AgNaIn2S4 (I-42m)

This crystal was modelled from AgCuIn2Te4 (I-42m) by replacing Cu by Na, then replacing Te by S.

HSE06: hybrid DFT (VASP), gave the structure
r2SCAN: meta-GGA DFT (VASP), relaxed for itself
PET-OMat-S: machine-learned potential, relaxed for itself

Computing times, on virtual CPUs of a shared Intel Xeon server
Method | k-points | One run
HSE06 (VASP) | 3×3×3 | not given
r2SCAN (VASP) | 5×5×5 | not given
SCAN (GPAW) | 5×5×5 | 4.2 min on 2 CPUs
OFR2 (VASP) | 5×5×5 | not given
MN15 (VASP) | 3×3×3 | not given
G0W0@r2SCAN (VASP) | 3×3×3 | not given
evGW@r2SCAN (VASP) | 2×2×2 | not given
PET-OMat-S | n/a | under 1 s on 1 CPU
One run is the wall time to compute the 8-atom cell from scratch, at fixed geometry with those k-points, plus any analysis of its bands, orbitals and charges, which differs between methods. Semilocal runs correct the energies, forces and stresses of HSE06 (VASP) for a coarse k-mesh, and a single run's time leaves them out.

The formation energy's elemental references include the S8 molecule. The HSE06 k-mesh is coarse, which can put its gap about 0.05 eV off.

The crystal is tetragonal (I-42m). Its primitive cell in extended XYZ format, in Å:
8
Lattice="-2.8302 2.8302 6.396 2.8302 -2.8302 6.396 2.8302 2.8302 -6.396" pbc="T T T"
Na 0 0 6.396
Ag 0 0 0
In 2.83 0 3.198
In 0 2.83 3.198
S 1.464 -1.464 4.66
S 1.366 1.366 1.737
S -1.464 1.464 4.66
S 1.464 1.464 8.133

Property | HSE06 | r2SCAN | PET-OMat-S
Band gap (eV) | 2.05 | 1.38 | n/a
Formation energy (eV/atom) | −0.747 | −0.809 | −0.649
Volume per atom (Å³) | 25.62 | 25.43 | 26.16
Bulk modulus (GPa) | n/a | n/a | 43
Harmonic-mean electron mass (m_e) | 0.218 | 0.209 | n/a
Highest TO phonon at Γ (cm⁻¹) | n/a | n/a | 294

In HSE06 the gap is direct; the valence edge is mainly S p and Ag d; the conduction edge is mainly In s and S s. evGW@r2SCAN tends to overestimate gaps. The self-consistent evGW@r2SCAN in the program VASP gives a band gap of 2.42 eV. MN15 typically makes a semiconductor's gap 1.1 eV too wide. The hybrid MN15 in the program VASP disagrees on the band gap, giving 3.36 eV. LDA in the program GPAW disagrees on the band gap, giving 0.76 eV.

At 0 K, PBEsol in the program VASP finds no imaginary vibration at the zone centre.